Relaxed structures: Sb4Se3Te3

Hydrostatic pressure was applied to Sb4Se3Te3. The atoms and the lattice relaxed at each pressure.

Sb4Se3Te3 (C2/m), relaxed in PBE+D3(BJ):
{"group": "C2/m", "cell": {"a": 19.882, "b": 4.155, "c": 7.131, "beta": 95.95}, "sites": [["Sb", "4i", 0.0951, 0.5, 0.1881], ["Sb", "4i", 0.0994, 0, 0.6947], ["Se", "2a", 0, 0, 0], ["Se", "4i", 0.1705, 0, 0.3798], ["Te", "2d", 0, 0.5, 0.5], ["Te", "4i", 0.1898, 0.5, 0.8818]]}

Sb4Se3Te3 (C2/m), at 1.5 GPa, relaxed in PBE+D3(BJ):
{"group": "C2/m", "cell": {"a": 19.536, "b": 4.121, "c": 7.068, "beta": 96.15}, "sites": [["Sb", "4i", 0.097, 0.5, 0.1897], ["Sb", "4i", 0.0999, 0, 0.6962], ["Se", "2a", 0, 0, 0], ["Se", "4i", 0.174, 0, 0.3834], ["Te", "2d", 0, 0.5, 0.5], ["Te", "4i", 0.1921, 0.5, 0.8823]]}

Sb4Se3Te3 (C2/m), at 3 GPa, relaxed in PBE+D3(BJ):
{"group": "C2/m", "cell": {"a": 19.309, "b": 4.089, "c": 7.005, "beta": 96.3}, "sites": [["Sb", "4i", 0.0983, 0.5, 0.1908], ["Sb", "4i", 0.1, 0, 0.6975], ["Se", "2a", 0, 0, 0], ["Se", "4i", 0.1764, 0, 0.3863], ["Te", "2d", 0, 0.5, 0.5], ["Te", "4i", 0.1936, 0.5, 0.8824]]}

Sb4Se3Te3 (C2/m), at 6 GPa, relaxed in PBE+D3(BJ):
{"group": "C2/m", "cell": {"a": 19.034, "b": 4.03, "c": 6.869, "beta": 96.52}, "sites": [["Sb", "4i", 0.0999, 0, 0.6999], ["Sb", "4i", 0.1002, 0.5, 0.1921], ["Se", "2a", 0, 0, 0], ["Se", "4i", 0.1802, 0, 0.3906], ["Te", "2d", 0, 0.5, 0.5], ["Te", "4i", 0.1958, 0.5, 0.8822]]}
